Relaxed structures: NaLaO2

In NaLaO2, one Na atom in 8 was replaced by Mg, Ca or Cd. All runs used one cell of 32 atoms, in which the atoms and the lattice relaxed.

Mg substituting for Na in NaLaO2 (I41/amd), 1 in 8, spin-polarized, relaxed in PBE:
{"group": "I-42m", "cell": {"a": 6.762, "c": 23.653}, "sites": [["La", "4c", 0, 0.5, 0], ["La", "4e", 0, 0, 0.2494], ["La", "8i", 0.2479, 0.2479, 0.6259], ["Mg", "2b", 0, 0, 0.5], ["Na", "2a", 0, 0, 0], ["Na", "4d", 0, 0.5, 0.25], ["Na", "8i", 0.2497, 0.2497, 0.8759], ["O", "4e", 0, 0, 0.1447], ["O", "4e", 0, 0, 0.3542], ["O", "8h", 0, 0.5, 0.1046], ["O", "8i", 0.212, 0.212, 0.5197], ["O", "8i", 0.2496, 0.2496, 0.7303]]}

Ca substituting for Na in NaLaO2 (I41/amd), 1 in 8, relaxed in PBE:
{"group": "I-42m", "cell": {"a": 6.834, "c": 23.293}, "sites": [["Ca", "2b", 0, 0, 0.5], ["La", "4c", 0, 0.5, 0], ["La", "4e", 0, 0, 0.2502], ["La", "8i", 0.249, 0.249, 0.1261], ["Na", "2a", 0, 0, 0], ["Na", "4d", 0, 0.5, 0.25], ["Na", "8i", 0.2499, 0.2499, 0.8738], ["O", "4e", 0, 0, 0.1444], ["O", "4e", 0, 0, 0.3587], ["O", "8h", 0, 0.5, 0.1057], ["O", "8i", 0.2379, 0.2379, 0.5173], ["O", "8i", 0.2497, 0.2497, 0.7311]]}

Cd substituting for Na in NaLaO2 (I41/amd), 1 in 8, spin-polarized, relaxed in PBE:
{"group": "I-42m", "cell": {"a": 6.813, "c": 23.359}, "sites": [["Cd", "2b", 0, 0, 0.5], ["La", "4c", 0, 0.5, 0], ["La", "4e", 0, 0, 0.2497], ["La", "8i", 0.2498, 0.2498, 0.6259], ["Na", "2a", 0, 0, 0], ["Na", "4d", 0, 0.5, 0.25], ["Na", "8i", 0.2496, 0.2496, 0.3767], ["O", "4e", 0, 0, 0.1437], ["O", "4e", 0, 0, 0.3547], ["O", "8h", 0, 0.5, 0.1061], ["O", "8i", 0.2426, 0.2426, 0.0185], ["O", "8i", 0.2498, 0.2498, 0.2312]]}
